Relaxed structures: Hf4ZrN5

Hydrostatic pressure was applied to Hf4ZrN5. The atoms and the lattice relaxed at each pressure.

Hf4ZrN5 (R-3m), at 3 GPa, relaxed in PBEsol (VASP):
{"group": "R-3m", "cell": {"a": 3.173, "c": 38.889}, "sites": [["Hf", "6c", 0, 0, 0.1997], ["Hf", "6c", 0, 0, 0.4002], ["N", "3b", 0, 0, 0.5], ["N", "6c", 0, 0, 0.1003], ["N", "6c", 0, 0, 0.2984], ["Zr", "3a", 0, 0, 0]]}

Hf4ZrN5 (R-3m), at 6 GPa, relaxed in PBEsol (VASP):
{"group": "R-3m", "cell": {"a": 3.163, "c": 38.76}, "sites": [["Hf", "6c", 0, 0, 0.1997], ["Hf", "6c", 0, 0, 0.4002], ["N", "3b", 0, 0, 0.5], ["N", "6c", 0, 0, 0.1003], ["N", "6c", 0, 0, 0.2984], ["Zr", "3a", 0, 0, 0]]}

Hf4ZrN5 (R-3m), at 9 GPa, relaxed in PBEsol (VASP):
{"group": "R-3m", "cell": {"a": 3.153, "c": 38.637}, "sites": [["Hf", "6c", 0, 0, 0.1997], ["Hf", "6c", 0, 0, 0.4003], ["N", "3b", 0, 0, 0.5], ["N", "6c", 0, 0, 0.1003], ["N", "6c", 0, 0, 0.2984], ["Zr", "3a", 0, 0, 0]]}
